Relaxed structures: Ba2CN2BrI

One point defect at a time was put into Ba2CN2BrI: C-on-Br antisite; N-on-Br antisite. The perfect cell has 28 atoms. Its lattice was held, and the atoms relaxed.

Ba2CN2BrI (Cm), relaxed in HSE06:
{"group": "Cm", "cell": {"a": 10.274, "b": 4.683, "c": 8.676, "beta": 95.37}, "sites": [["Ba", "2a", 0.3559, 0, 0.5937], ["Ba", "2a", 0.4969, 0.5, 0.9817], ["Br", "2a", 0.0454, 0, 0.4818], ["C", "2a", 0.1743, 0.5, 0.7969], ["I", "2a", 0.3125, 0, 0.1682], ["N", "2a", 0.0623, 0.5, 0.8358], ["N", "2a", 0.2863, 0.5, 0.7585]]}

Ba2CN2BrI (Cm), relaxed in r2SCAN+D3(BJ)-ATM (doubtful: it relaxed to a cell whose proportions differ from the given one's by over 8%):
{"group": "Cm", "cell": {"a": 10.467, "b": 4.703, "c": 8.174, "beta": 95.55}, "sites": [["Ba", "2a", 0.3533, 0, 0.5939], ["Ba", "2a", 0.4998, 0.5, 0.9926], ["Br", "2a", 0.0439, 0, 0.4719], ["C", "2a", 0.1754, 0.5, 0.7988], ["I", "2a", 0.3104, 0, 0.1612], ["N", "2a", 0.0649, 0.5, 0.8395], ["N", "2a", 0.2858, 0.5, 0.7586]]}

A neutral C-on-Br antisite in Ba2CN2BrI (Cm), 28-atom cell, spin-polarized, relaxed in HSE06:
28
Lattice="0 9.366 0 -0.8018 4.683 8.6387 10.2738 0 -0.0124" pbc="T T T"
Ba 5.153 2.33 0.142
Ba 5.153 7.036 0.142
Ba 0.009 4.683 0.246
Ba 0.019 9.366 0.294
N 9.491 2.336 1.437
N 4.417 4.683 1.41
N 9.491 7.03 1.437
N 4.353 9.366 1.421
C 8.306 2.324 1.761
C 3.237 4.683 1.756
C 8.306 7.042 1.761
C 3.179 9.366 1.798
N 7.122 2.313 2.081
N 2.056 4.683 2.091
N 7.122 7.053 2.081
N 2.011 9.366 2.169
Ba 6.421 4.683 3.495
Ba 6.223 9.366 3.539
Ba 1.103 2.414 3.569
Ba 1.103 6.952 3.569
C 9.457 4.683 3.892
Br 9.355 9.366 4.407
Br 4.25 6.956 4.492
Br 4.25 11.775 4.492
I 6.491 4.683 7.144
I 1.191 6.986 7.181
I 6.408 9.366 7.198
I 1.191 11.746 7.181

A neutral C-on-Br antisite in Ba2CN2BrI (Cm), 28-atom cell, spin-polarized, relaxed in PBEsol (doubtful: it relaxed to a cell whose proportions differ from the given one's by over 8%):
28
Lattice="0 9.3025 0 -0.8002 4.6513 8.0278 10.3871 0 0.0001" pbc="T T T"
Ba -0.015 4.651 0.268
Ba 10.348 9.303 0.364
N 4.492 4.651 1.228
N 4.404 9.303 1.248
N 9.547 2.334 1.358
N 9.547 6.969 1.358
C 8.342 2.304 1.637
C 3.312 4.651 1.609
C 8.342 6.998 1.637
C 3.234 9.303 1.664
N 7.135 2.275 1.913
N 7.135 7.027 1.913
N 2.132 4.651 1.982
N 2.069 9.303 2.081
Ba 6.495 4.651 3.189
Ba 6.289 9.303 3.283
Ba 1.176 2.402 3.35
Ba 1.176 6.9 3.35
C 9.625 4.651 3.484
Br 9.474 9.303 4.047
Br 4.312 6.903 4.382
Br 4.312 11.702 4.382
I 6.658 4.651 6.647
I 6.571 9.303 6.742
I 1.172 6.914 6.783
I 1.172 11.691 6.783
Ba 4.402 6.953 7.953
Ba 4.402 11.652 7.953

A neutral C-on-Br antisite in Ba2CN2BrI (Cm), 28-atom cell, spin-polarized, relaxed in r2SCAN:
28
Lattice="0 9.4289 0 -0.7977 4.7145 8.3675 10.4004 0 0.0047" pbc="T T T"
Ba 5.208 2.34 0.016
Ba 5.208 7.089 0.016
Ba -0.014 4.714 0.291
Ba -0.028 9.429 0.38
N 4.484 4.714 1.318
N 4.408 9.429 1.329
N 9.572 2.366 1.428
N 9.572 7.062 1.428
C 8.374 2.342 1.716
C 3.306 4.714 1.69
C 8.374 7.087 1.716
C 3.241 9.429 1.738
N 7.175 2.317 2.001
N 7.175 7.112 2.001
N 2.129 4.714 2.055
N 2.08 9.429 2.146
Ba 6.508 4.714 3.355
Ba 6.297 9.429 3.421
Ba 1.166 2.436 3.483
Ba 1.166 6.993 3.483
C 9.61 4.714 3.712
Br 9.484 9.429 4.188
Br 4.321 6.999 4.478
Br 4.321 11.859 4.478
I 6.65 4.714 6.929
I 1.169 7.018 7.024
I 6.561 9.429 6.998
I 1.169 11.84 7.024

A neutral C-on-Br antisite in Ba2CN2BrI (Cm), 28-atom cell, spin-polarized, relaxed in r2SCAN+D3(BJ)-ATM (doubtful: it relaxed to a cell whose proportions differ from the given one's by over 8%):
28
Lattice="0 9.4067 0 -0.7983 4.7033 8.1352 10.467 0 0.0105" pbc="T T T"
Ba -0.004 4.703 0.229
Ba 10.419 9.407 0.396
N 4.503 4.703 1.253
N 4.425 9.407 1.281
N 9.614 2.379 1.382
N 9.614 7.028 1.382
C 3.327 4.703 1.626
C 8.416 2.341 1.663
C 8.416 7.066 1.663
C 3.259 9.407 1.693
N 7.216 2.302 1.942
N 7.216 7.105 1.942
N 2.15 4.703 1.992
N 2.1 9.407 2.105
Ba 6.561 4.703 3.242
Ba 6.347 9.407 3.329
Ba 1.183 2.439 3.39
Ba 1.183 6.967 3.39
C 9.687 4.703 3.666
Br 9.555 9.407 4.116
Br 4.349 6.98 4.406
Br 4.349 11.834 4.406
I 6.721 4.703 6.745
I 6.62 9.407 6.84
I 1.19 6.972 6.869
I 1.19 11.841 6.869
Ba 4.441 7.029 8.086
Ba 4.441 11.785 8.086

A neutral N-on-Br antisite in Ba2CN2BrI (Cm), 28-atom cell, spin-polarized, relaxed in HSE06:
28
Lattice="0 9.366 0 -0.8018 4.683 8.6387 10.2738 0 -0.0124" pbc="T T T"
Ba 5.16 2.321 0.108
Ba 5.16 7.045 0.108
Ba 0.052 4.683 0.174
Ba -0.036 9.366 0.486
N 4.431 4.683 1.351
N 4.362 9.366 1.41
N 9.488 2.439 1.488
N 9.488 6.927 1.488
C 3.256 4.683 1.709
C 8.296 2.371 1.78
C 8.296 6.995 1.78
C 3.194 9.366 1.81
N 7.107 2.298 2.069
N 2.077 4.683 2.056
N 7.107 7.068 2.069
N 2.037 9.366 2.208
Ba 6.485 4.683 3.502
Ba 6.182 9.366 3.536
Ba 1.098 2.52 3.601
Ba 1.098 6.846 3.601
N 9.401 4.683 3.804
Br 9.365 9.366 4.267
Br 4.25 6.927 4.536
Br 4.25 11.805 4.536
I 6.553 4.683 7.151
I 1.136 6.885 7.189
I 6.436 9.366 7.177
I 1.136 11.847 7.189

A neutral N-on-Br antisite in Ba2CN2BrI (Cm), 28-atom cell, spin-polarized, relaxed in PBEsol (doubtful: it relaxed to a cell whose proportions differ from the given one's by over 8%):
28
Lattice="0 9.3025 0 -0.8002 4.6513 8.0278 10.3871 0 0.0001" pbc="T T T"
Ba 0.028 4.651 0.303
Ba 10.284 9.303 0.545
N 4.561 4.651 1.167
N 4.389 9.303 1.246
N 9.535 2.4 1.445
N 9.535 6.902 1.445
C 3.39 4.651 1.574
C 8.32 2.317 1.675
C 8.32 6.986 1.675
C 3.227 9.303 1.687
N 7.109 2.224 1.9
N 7.109 7.079 1.9
N 2.218 4.651 1.971
N 2.074 9.303 2.132
N 9.545 4.651 3.106
Ba 6.589 4.651 3.15
Ba 6.234 9.303 3.31
Ba 1.168 2.488 3.368
Ba 1.168 6.815 3.368
Br 9.476 9.303 3.985
Br 4.309 6.866 4.407
Br 4.309 11.739 4.407
I 6.724 4.651 6.62
I 1.113 6.818 6.802
I 6.61 9.303 6.764
I 1.113 11.787 6.802
Ba 4.402 6.935 7.918
Ba 4.402 11.67 7.918

A neutral N-on-Br antisite in Ba2CN2BrI (Cm), 28-atom cell, spin-polarized, relaxed in r2SCAN:
28
Lattice="0 9.4289 0 -0.7977 4.7145 8.3675 10.4004 0 0.0047" pbc="T T T"
Ba 0.031 4.714 0.263
Ba 10.311 9.429 0.571
N 4.523 4.714 1.256
N 4.404 9.429 1.319
N 9.565 2.453 1.497
N 9.565 6.976 1.497
C 3.352 4.714 1.643
C 8.36 2.371 1.744
C 8.36 7.058 1.744
C 3.244 9.429 1.752
N 7.157 2.281 1.987
N 2.179 4.714 2.023
N 7.157 7.148 1.987
N 2.095 9.429 2.189
Ba 6.577 4.714 3.335
Ba 6.252 9.429 3.428
Ba 1.158 2.531 3.509
N 9.541 4.714 3.496
Ba 1.158 6.898 3.509
Br 9.491 9.429 4.114
Br 4.318 6.968 4.522
Br 4.318 11.89 4.522
I 6.724 4.714 6.914
I 1.114 6.918 7.04
I 6.594 9.429 6.999
I 1.114 11.94 7.04
Ba 4.416 7.038 8.341
Ba 4.416 11.82 8.341

A neutral N-on-Br antisite in Ba2CN2BrI (Cm), 28-atom cell, spin-polarized, relaxed in r2SCAN+D3(BJ)-ATM (doubtful: it relaxed to a cell whose proportions differ from the given one's by over 8%):
28
Lattice="0 9.4067 0 -0.7983 4.7033 8.1352 10.467 0 0.0105" pbc="T T T"
Ba 0.031 4.703 0.227
Ba 10.363 9.407 0.571
N 4.547 4.703 1.193
N 4.417 9.407 1.278
N 9.608 2.448 1.451
N 9.608 6.959 1.451
C 3.378 4.703 1.583
C 8.403 2.358 1.692
C 8.403 7.048 1.692
C 3.258 9.407 1.715
N 7.199 2.261 1.928
N 7.199 7.146 1.928
N 2.206 4.703 1.966
N 2.109 9.407 2.153
Ba 6.636 4.703 3.217
Ba 6.306 9.407 3.346
Ba 1.176 2.524 3.413
N 9.609 4.703 3.38
Ba 1.176 6.883 3.413
Br 9.561 9.407 4.072
Br 4.346 6.949 4.436
Br 4.346 11.864 4.436
I 6.795 4.703 6.722
I 6.649 9.407 6.85
I 1.135 6.883 6.885
I 1.135 11.931 6.885
Ba 4.445 7.012 8.052
Ba 4.445 11.801 8.052
